Relaxed structures: InGa3Al3As7

One point defect at a time was put into InGa3Al3As7: As-on-Al antisite (site 3 of 3); In-on-Ga antisite (site 1 of 3); Al-on-As antisite (site 3 of 7). The perfect cell has 42 atoms. Its lattice was held, and the atoms relaxed.

A neutral As-on-Al antisite (site 3 of 3) in InGa3Al3As7 (R3m), 42-atom cell, spin-polarized, relaxed in r2SCAN:
42
Lattice="0 7.0218 0 6.081 3.5109 0 2.027 -1.1703 -23.217" pbc="T T T"
As 2.027 3.511 -22.585
As 6.081 3.511 -22.455
As 4.054 7.022 -22.455
As 2.027 3.511 -19.98
Al 6.081 3.511 -19.996
Al 4.054 7.022 -19.996
As 2.027 1.04 -19.137
As 4.167 4.746 -19.138
As 5.969 8.257 -19.138
Ga 2.026 1.16 -16.692
Ga 4.062 4.686 -16.692
Ga 6.072 8.197 -16.692
As 4.046 2.345 -15.897
As 2.027 5.843 -15.897
As 6.088 5.856 -15.897
In 4.049 2.344 -13.266
In 2.028 5.843 -13.265
In 6.089 5.855 -13.265
As 2.029 3.51 -12.222
As 6.082 3.511 -12.241
As 4.055 7.021 -12.241
Ga 2.027 3.511 -9.792
Ga 6.08 3.512 -9.806
Ga 4.053 7.022 -9.806
As 2.026 1.168 -9.002
As 4.055 4.683 -9.002
As 6.078 8.194 -9.006
Al 6.08 8.193 -6.553
Al 2.027 1.169 -6.547
Al 4.056 4.682 -6.547
As 4.056 2.34 -5.765
As 2.026 5.85 -5.766
As 6.082 5.854 -5.766
Ga 4.056 2.34 -3.313
Ga 2.025 5.85 -3.313
Ga 6.081 5.855 -3.313
As 2.032 3.508 -2.508
As 6.081 3.517 -2.509
As 4.049 7.019 -2.509
Al 2.044 3.501 -0.058
Al 6.081 3.531 -0.058
Al 4.036 7.012 -0.058

A neutral As-on-Al antisite (site 3 of 3) in InGa3Al3As7 (R3m), 42-atom cell, spin-polarized, relaxed in PBEsol (doubtful: it relaxed to a cell whose proportions differ from the given one's by over 8%):
42
Lattice="-0.0001 7.014 0 6.0741 3.5069 0 2.0247 -1.1691 -23.169" pbc="T T T"
As 2.025 3.507 -22.504
As 6.074 3.507 -22.413
As 4.05 7.014 -22.413
Al 6.074 3.505 -19.962
Al 4.05 7.014 -19.962
As 2.024 3.507 -19.926
As 2.024 1.051 -19.102
As 4.151 4.735 -19.102
As 5.972 8.242 -19.1
Ga 4.055 4.679 -16.65
Ga 2.024 1.162 -16.65
Ga 6.067 8.186 -16.648
As 4.043 2.341 -15.866
As 2.024 5.839 -15.867
As 6.079 5.847 -15.867
In 4.044 2.34 -13.242
In 2.025 5.837 -13.242
In 6.081 5.848 -13.242
As 2.026 3.506 -12.203
As 6.075 3.506 -12.221
As 4.05 7.013 -12.221
Ga 2.024 3.507 -9.772
Ga 6.073 3.508 -9.786
Ga 4.048 7.014 -9.786
As 2.024 1.167 -8.991
As 4.051 4.678 -8.991
As 6.071 8.185 -8.993
Al 2.025 1.168 -6.537
Al 4.051 4.676 -6.537
Al 6.074 8.183 -6.54
As 4.05 2.338 -5.751
As 2.025 5.844 -5.751
As 6.075 5.846 -5.751
Ga 4.05 2.338 -3.301
Ga 2.024 5.845 -3.301
Ga 6.074 5.846 -3.301
As 2.026 3.507 -2.503
As 6.074 3.509 -2.503
As 4.048 7.014 -2.503
Al 2.042 3.498 -0.056
Al 6.074 3.527 -0.056
Al 4.033 7.005 -0.056

A neutral In-on-Ga antisite (site 1 of 3) in InGa3Al3As7 (R3m), 42-atom cell, relaxed in r2SCAN:
42
Lattice="0 7.0218 0 6.081 3.5109 0 2.027 -1.1703 -23.217" pbc="T T T"
Al 4.036 2.351 -23.206
Al 6.081 5.83 -23.205
Al 2.046 5.862 -23.205
As 2.014 3.518 -22.414
As 6.081 3.496 -22.414
As 4.067 7.029 -22.414
Al 2.022 3.514 -19.958
Al 6.081 3.505 -19.958
Al 4.059 7.025 -19.958
As 2.026 1.17 -19.177
As 4.054 4.682 -19.177
As 6.081 8.192 -19.162
Ga 2.026 1.169 -16.721
Ga 4.054 4.683 -16.721
Ga 6.082 8.191 -16.711
As 4.053 2.341 -15.927
As 6.081 5.85 -15.918
As 2.028 5.852 -15.918
In 4.053 2.341 -13.303
In 6.081 5.85 -13.29
In 2.028 5.852 -13.29
As 2.03 3.509 -12.265
As 6.077 3.507 -12.265
As 4.055 7.027 -12.265
Ga 2.032 3.508 -9.834
Ga 6.076 3.508 -9.834
Ga 4.054 7.027 -9.834
As 2.017 1.165 -9.037
As 4.054 4.692 -9.037
As 6.091 8.186 -9.036
Al 2.011 1.161 -6.583
Al 4.054 4.7 -6.583
Al 6.097 8.183 -6.583
As 4.054 2.341 -5.901
As 2.027 5.852 -5.756
As 6.081 5.851 -5.756
In 4.054 2.341 -3.296
Ga 2.027 5.852 -3.293
Ga 6.081 5.851 -3.293
As 1.922 3.571 -2.433
As 6.186 3.571 -2.432
As 4.054 6.901 -2.432

A neutral In-on-Ga antisite (site 1 of 3) in InGa3Al3As7 (R3m), 42-atom cell, relaxed in PBEsol (doubtful: it relaxed to a cell whose proportions differ from the given one's by over 8%):
42
Lattice="-0.0001 7.014 0 6.0741 3.5069 0 2.0247 -1.1691 -23.169" pbc="T T T"
Al 4.031 2.348 -23.157
Al 6.074 5.824 -23.157
Al 2.043 5.855 -23.157
As 2.011 3.514 -22.368
As 6.074 3.491 -22.368
As 4.062 7.022 -22.368
Al 2.019 3.51 -19.914
Al 6.073 3.501 -19.914
Al 4.054 7.018 -19.914
As 2.024 1.169 -19.133
As 4.049 4.677 -19.133
As 6.074 8.183 -19.116
Ga 2.023 1.168 -16.681
Ga 4.049 4.678 -16.681
Ga 6.076 8.182 -16.669
As 4.048 2.339 -15.892
As 2.026 5.846 -15.882
As 6.074 5.843 -15.882
In 4.048 2.339 -13.278
In 2.026 5.846 -13.263
In 6.074 5.843 -13.263
As 2.028 3.505 -12.243
As 6.07 3.503 -12.243
As 4.051 7.02 -12.243
Ga 2.03 3.504 -9.814
Ga 6.069 3.504 -9.814
Ga 4.05 7.02 -9.814
As 2.015 1.163 -9.024
As 4.049 4.687 -9.024
As 6.084 8.177 -9.023
Al 2.007 1.159 -6.571
Al 4.049 4.696 -6.571
Al 6.091 8.173 -6.571
As 4.049 2.338 -5.889
As 2.025 5.845 -5.745
As 6.074 5.845 -5.744
In 4.049 2.338 -3.289
Ga 2.025 5.845 -3.288
Ga 6.074 5.845 -3.288
As 1.922 3.566 -2.431
As 6.177 3.566 -2.431
As 4.049 6.895 -2.431

A neutral Al-on-As antisite (site 3 of 7) in InGa3Al3As7 (R3m), 42-atom cell, spin-polarized, relaxed in r2SCAN:
42
Lattice="0 7.0218 0 6.081 3.5109 0 2.027 -1.1703 -23.217" pbc="T T T"
As 2.025 3.511 -22.448
As 6.08 3.511 -22.444
As 4.053 7.023 -22.448
Al 2.026 3.51 -19.986
Al 6.083 3.51 -19.984
Al 4.055 7.023 -19.986
As 2.028 1.17 -19.194
As 4.054 4.681 -19.205
As 6.082 8.191 -19.194
Ga 2.031 1.168 -16.732
Ga 4.057 4.679 -16.748
Ga 6.084 8.19 -16.732
As 4.058 2.344 -15.938
As 2.035 5.847 -15.938
As 6.08 5.847 -15.938
In 4.057 2.362 -13.302
In 2.054 5.836 -13.303
In 6.064 5.838 -13.302
As 2.011 3.497 -12.237
As 6.106 3.497 -12.243
As 4.058 7.042 -12.237
Ga 2.003 3.494 -9.783
Ga 6.107 3.496 -9.79
Ga 4.057 7.051 -9.783
Al 4.057 4.68 -9.087
As 2.028 1.168 -9.02
As 6.084 8.193 -9.02
Al 2.022 1.173 -6.566
Al 6.077 8.195 -6.566
Al 4.048 4.685 -6.427
As 4.049 2.325 -5.74
As 2.006 5.864 -5.738
As 6.092 5.863 -5.74
Ga 4.05 2.335 -3.282
Ga 2.017 5.857 -3.28
Ga 6.084 5.857 -3.282
As 2.029 3.516 -2.478
As 6.072 3.516 -2.478
As 4.05 7.018 -2.478
Al 2.027 3.513 -0.023
Al 6.079 3.512 -0.022
Al 4.052 7.021 -0.023

A neutral Al-on-As antisite (site 3 of 7) in InGa3Al3As7 (R3m), 42-atom cell, spin-polarized, relaxed in PBEsol (doubtful: it relaxed to a cell whose proportions differ from the given one's by over 8%):
42
Lattice="-0.0001 7.014 0 6.0741 3.5069 0 2.0247 -1.1691 -23.169" pbc="T T T"
As 2.023 3.507 -22.401
As 6.074 3.507 -22.39
As 4.048 7.015 -22.401
Al 2.024 3.505 -19.947
Al 6.077 3.505 -19.939
Al 4.05 7.016 -19.947
As 2.027 1.169 -19.153
As 4.05 4.676 -19.168
As 6.075 8.181 -19.153
Ga 2.028 1.168 -16.701
Ga 4.051 4.675 -16.721
Ga 6.076 8.18 -16.701
As 4.052 2.342 -15.914
As 2.032 5.84 -15.914
As 6.071 5.84 -15.914
In 4.051 2.366 -13.294
In 2.056 5.826 -13.295
In 6.05 5.829 -13.294
As 2.005 3.491 -12.229
As 6.102 3.49 -12.237
As 4.053 7.039 -12.229
Ga 2.013 3.496 -9.791
Ga 6.083 3.501 -9.801
Ga 4.052 7.029 -9.791
As 2.024 1.165 -9.006
Al 4.051 4.675 -8.977
As 6.077 8.185 -9.006
Al 2.02 1.171 -6.533
Al 6.07 8.186 -6.533
Al 4.043 4.68 -6.422
As 4.045 2.322 -5.71
As 2.004 5.857 -5.707
As 6.085 5.857 -5.71
Ga 4.047 2.324 -3.262
Ga 2.008 5.854 -3.26
Ga 6.085 5.854 -3.262
As 2.034 3.515 -2.467
As 6.06 3.515 -2.467
As 4.047 7.002 -2.467
Al 2.027 3.51 -0.019
Al 6.07 3.509 -0.019
Al 4.048 7.011 -0.019
